PtLi2Cu4 (I4/mmm)

PtLi2Cu4 was modelled from PtAu2Cu4 (I4/mmm) by replacing Au by Li.

The geometry is from r2SCAN (500 eV cutoff) under symmetry constraints. Values from the hybrid HSE06 and PBEsol follow a separate relaxation.

Computing times, on virtual CPUs of a shared AMD EPYC server
Method | k-points | One run
r2SCAN | 9×9×9 | 45 s on 1 CPU
PBEsol | 9×9×9 | 27 s on 1 CPU
r2SCAN+SOC | 9×9×9 | 46 s on 2 CPUs
HSE06 | 7×7×7 | 38 s on 4 CPUs
One run is the wall time to compute the 7-atom cell from scratch, at fixed geometry with those k-points, plus any analysis of its bands, orbitals and charges, which differs between methods.

The resistivity is only the part that phonons cause in a perfect, ordered crystal, by the Boltzmann equation with harmonic phonons and no thermal expansion. In tests, half of 74 compounds measured 1.1 to 2 times r2SCAN's value, or 1.2 to 2.1 times PBEsol's, in part from their defects. A quarter measured more, carbides often several times as much, and a few about a third less than was computed. Spin-orbit coupling is left out, and can matter with Pt: in tests with Ta, W, Re, Ir and Pt, leaving it out put the resistivity 4 to 36% low. The mean over directions is the inverse of the mean conductivity, and is near a polycrystal's value. HSE06 tends to make a metal's bands too wide and its moments too large, so a GGA is often nearer to measurement.

The crystal is tetragonal (I4/mmm). Its primitive cell in POSCAR format:
PtLi2Cu4
1.0
-2.4783 2.4783 3.8572
2.4783 -2.4783 3.8572
2.4783 2.4783 -3.8572
Cu Pt Li
4 1 2
Direct
0.5 0.5 0.5
0.5 0 0
0 0 0.5
0 0.5 0
0 0 0
0.5 0 0.5
0 0.5 0.5

At 0 K, r2SCAN finds no imaginary vibration in a supercell of 56 atoms.

Property | Method and value
Formation energy (eV/atom) | r2SCAN gives −0.107, HSE06 gives −0.149, PBEsol gives −0.067
Volume per atom (Å³) | r2SCAN gives 13.54, HSE06 gives 14.02, PBEsol gives 13.36
Resistivity from phonons at 300 K (mean over directions), in μΩ cm | r2SCAN gives 7.10, PBEsol gives 7.09
Bulk modulus (GPa) | PBEsol gives 107

It has no band gap in r2SCAN. It has none in HSE06 either.